Relaxed structures: B3N2P

In B3N2P, every P atom was replaced by As or Sb. Each began in the structure of B3N2P, and the atoms and the lattice relaxed within its symmetry.

B3N2P (Fmm2), unstable to distortion according to a learned potential, relaxed in rev-vdW-DF2 (VASP):
{"group": "Fmm2", "cell": {"a": 2.715, "b": 6.993, "c": 14.464}, "sites": [["B", "4a", 0, 0, 0.3525], ["B", "4a", 0, 0, 0.6466], ["B", "4a", 0, 0, 0.9993], ["N", "4a", 0, 0, 0.5462], ["N", "4a", 0, 0, 0.8985], ["P", "4a", 0, 0, 0.2236]]}

B3N2As (Fmm2), unstable to distortion according to a learned potential, relaxed in rev-vdW-DF2 (VASP):
{"group": "Fmm2", "cell": {"a": 2.729, "b": 6.991, "c": 14.926}, "sites": [["As", "4a", 0, 0, 0.2258], ["B", "4a", 0, 0, 0.357], ["B", "4a", 0, 0, 0.6404], ["B", "4a", 0, 0, 0.9983], ["N", "4a", 0, 0, 0.5443], ["N", "4a", 0, 0, 0.9009]]}

B3N2Sb (Fmm2), unstable to distortion according to a learned potential, relaxed in rev-vdW-DF2 (VASP):
{"group": "Fmm2", "cell": {"a": 2.589, "b": 6.319, "c": 19.836}, "sites": [["B", "4a", 0, 0, 0.3795], ["B", "4a", 0, 0, 0.5963], ["B", "4a", 0, 0, 0.9884], ["N", "4a", 0, 0, 0.5244], ["N", "4a", 0, 0, 0.9151], ["Sb", "4a", 0, 0, 0.2631]]}

B3N2As (Fmm2), held on the lattice of B3N2P, relaxed in r2SCAN+D3(BJ) (VASP):
{"group": "Fmm2", "cell": {"a": 2.704, "b": 7.1, "c": 14.402}, "sites": [["As", "4a", 0, 0, 0.7745], ["B", "4a", 0, 0, 0.0011], ["B", "4a", 0, 0, 0.3582], ["B", "4a", 0, 0, 0.6435], ["N", "4a", 0, 0, 0.1], ["N", "4a", 0, 0, 0.456]]}

B3N2As (Fmm2), held on the lattice of B3N2P, relaxed in rev-vdW-DF2 (VASP):
{"group": "Fmm2", "cell": {"a": 2.715, "b": 6.994, "c": 14.464}, "sites": [["As", "4a", 0, 0, 0.7741], ["B", "4a", 0, 0, 0.0013], ["B", "4a", 0, 0, 0.3588], ["B", "4a", 0, 0, 0.643], ["N", "4a", 0, 0, 0.0999], ["N", "4a", 0, 0, 0.4562]]}
